Computed properties of HfNb2TiSi4 (R3m)

This crystal was modelled from HfTa2TiSi4 (R3m; itself made from HfTa2VC4 by substitution) by replacing Ta by Nb.

How was it computed?
The geometry is from r2SCAN (VASP, 500 eV cutoff) under symmetry constraints. Single-point runs followed with all-electron LDA (FLEUR). Values from PBEsol (VASP) and the machine-learned potential MACE-MPA-0 follow a separate relaxation.

Computing times, on virtual CPUs of a shared Intel Xeon server
Method | k-points | One run
r2SCAN (VASP) | 11×11×11 | not given
PBEsol (VASP) | 11×11×11 | not given
LDA (FLEUR) | 11×11×11 | 9.3 min on 8 CPUs
rSCAN (VASP) | 11×11×11 | not given
MACE-MPA-0 | n/a | under 1 s on 1 CPU
One run is the wall time to compute the 8-atom cell from scratch, at fixed geometry with those k-points, plus any analysis of its bands, orbitals and charges, which differs between methods.

The density of states is a broadened average over interpolated bands, and can be 20% or more from the value at the Fermi level itself.

Where are the atoms?
The crystal is trigonal, R3m (No. 160, hexagonal axes), with a = 3.661 Å, c = 35.881 Å. Its sites are Si 3a (0, 0, 0.6223), 3a (0, 0, 0.8737), 3a (0, 0, 0.3787), 3a (0, 0, 0.1251); Ti 3a (0, 0, 0.7524); Hf 3a (0, 0, 0.0004); Nb 3a (0, 0, 0.5004), 3a (0, 0, 0.2470).

What does the calculation predict?
Formation energy (eV/atom): r2SCAN gives −0.382, PBEsol gives −0.404, MACE-MPA-0 gives −0.383
Volume per atom (Å³): r2SCAN gives 17.35, PBEsol gives 16.90, MACE-MPA-0 gives 17.09
Bulk modulus (GPa): MACE-MPA-0 gives 122
Density of states at E_F (states/eV per atom): r2SCAN gives 0.57, PBEsol gives 0.63, LDA gives 0.64

It has no band gap in r2SCAN.

What is known of its stability?
At 0 K, MACE-MPA-0 finds no imaginary vibration in a supercell of 32 atoms.